Magnetic moments of CrNi15Al4 (P4/mmm)

The starting structure is Materials Project mp-1228914.

Method
VASP relaxed the atoms and the lattice in PBE, with PBE PAW potentials (Al, Cr_pv, Ni_pv), a 520 eV cutoff, Gaussian smearing of 0.1 eV and 8×8×2 k-points along the computed cell's own vectors. The spins are collinear and spin–orbit coupling is left out, so no moment has an orbital part. An atom's moment is the part within a sphere round it, so the atoms' moments needn't add up to the cell's. In a test, such moments on V to Ni lay typically 0.2 to 0.4 μB from measured ordered moments.

Computing times, on virtual CPUs of a shared Intel Xeon server
Method | k-points | Work | Runs | Total CPU time
PBE (VASP) | 8×8×2 | 1 cell of 20 atoms, relaxed | 2 | 3.6 h
A total includes any relaxation, mostly from another method's geometry, and further runs for band edges, spin states, other properties or references, whose cells and meshes can differ.

The PBE formation energy is against the pure elements, each relaxed by the same method, and has no fitted corrections. In a test on known compounds, such values lay typically 0.05 eV per atom from measured enthalpies, and over 0.18 in one case of ten. It doesn't show whether the crystal is stable against other compounds.

Structure
The crystal is tetragonal (P4/mmm). Its 20-atom cell in fractional coordinates:
a, b, c = 3.549, 3.549, 17.749 Å; α, β, γ = 90°, 90°, 90°
Al 0 0 0.2002
Al 0 0 0.3995
Al 0 0 0.6005
Al 0 0 0.7998
Cr 0 0 0
Ni 0.5 0.5 0
Ni 0.5 0.5 0.1981
Ni 0.5 0.5 0.3989
Ni 0.5 0.5 0.6011
Ni 0.5 0.5 0.8019
Ni 0.5 0 0.0971
Ni 0.5 0 0.2989
Ni 0.5 0 0.5
Ni 0.5 0 0.7011
Ni 0.5 0 0.9029
Ni 0 0.5 0.0971
Ni 0 0.5 0.2989
Ni 0 0.5 0.5
Ni 0 0.5 0.7011
Ni 0 0.5 0.9029

Spin moments in μB, in the same order of atoms:
PBE: 0.00 −0.01 −0.01 0.00 −1.46 0.08 0.15 0.26 0.26 0.15 0.11 0.22 0.27 0.22 0.11 0.11 0.22 0.27 0.22 0.11

Results
Property | Method and value
Net spin moment of the 20-atom cell | PBE gives 1.03 μB
Formation energy | PBE gives −0.357 eV/atom
Volume | PBE gives 11.18 Å³ per atom

In PBE the state given has antiparallel spins that don't cancel, and no gap or one of under 0.1 eV. Its spins started with sizes of 3 μB on Cr and 1.5 μB on Ni. The crystal was relaxed from a start with parallel spins. No other order was tried, so the true one is left open. The relaxation kept the symmetry of the atoms and their starting spins. Any distortions of under 0.02 Å were then averaged out.